Computed properties of Hf3Ni2IrCu3Al3 (Imm2)

Hf3Ni2IrCu3Al3 was derived from HfIrCuAl (F-43m) by replacing 66.7% of the Ir by Ni in an ordered pattern.

Method
Structure relaxed by r2SCAN in a DFT program. Relaxed separately: the hybrid HSE06 and PBEsol.

Computing times, on virtual CPUs of a shared AMD EPYC server
Method | k-points | One run
r2SCAN | 7×7×7 | 2.5 min on 2 CPUs
PBEsol | 7×7×7 | 2.7 min on 1 CPU
r2SCAN+rVV10 | 7×7×7 | 2.7 min on 1 CPU
HSE06 | 7×7×7 | 2.9 min on 16 CPUs
One run is the wall time to compute the 12-atom cell from scratch, at fixed geometry with those k-points, plus any analysis of its bands, orbitals and charges, which differs between methods.

The properties listed below are for a state with no moment on Ni. HSE06 tends to make a metal's bands too wide and its moments too large, so a GGA is often nearer to measurement. The density of states is a broadened average over interpolated bands, and can be 20% or more from the value at the Fermi level itself.

Structure
data_Hf3Ni2IrCu3Al3
_symmetry_space_group_name_H-M 'Imm2'
_symmetry_Int_Tables_number 44
_cell_length_a 4.355
_cell_length_b 13
_cell_length_c 6.161
_cell_angle_alpha 90
_cell_angle_beta 90
_cell_angle_gamma 90
loop_
_atom_site_label
_atom_site_fract_x
_atom_site_fract_y
_atom_site_fract_z
Al1 0 0.3326 0.4981
Al2 0 0 0.5042
Cu1 0 0.1599 0.2584
Cu2 0 0.5 0.2402
Hf1 0 0 0.9883
Hf2 0 0.3276 0.0056
Ir1 0.5 0 0.2545
Ni1 0 0.1656 0.7444

Properties
Property | Method and value
Formation energy (eV/atom) | r2SCAN gives −0.574, HSE06 gives −0.583, PBEsol gives −0.545
Volume per atom (Å³) | r2SCAN gives 14.53, HSE06 gives 14.68, PBEsol gives 14.38
Bulk modulus (GPa) | PBEsol gives 169
Density of states within 0.4 eV of E_F (states/eV per atom) | r2SCAN gives 0.45, HSE06 gives 0.37, PBEsol gives 0.47
Shear modulus (GPa) | PBEsol gives 46
Debye temperature from elasticity (K) | PBEsol gives 285

It has no band gap in r2SCAN. It has none in HSE06 either.

Stability
At 0 K, r2SCAN finds no imaginary vibration at the zone centre. Its r2SCAN energy of mixing from HfIrCuAl and HfNiCuAl in the F-43m structure is +6 meV/atom.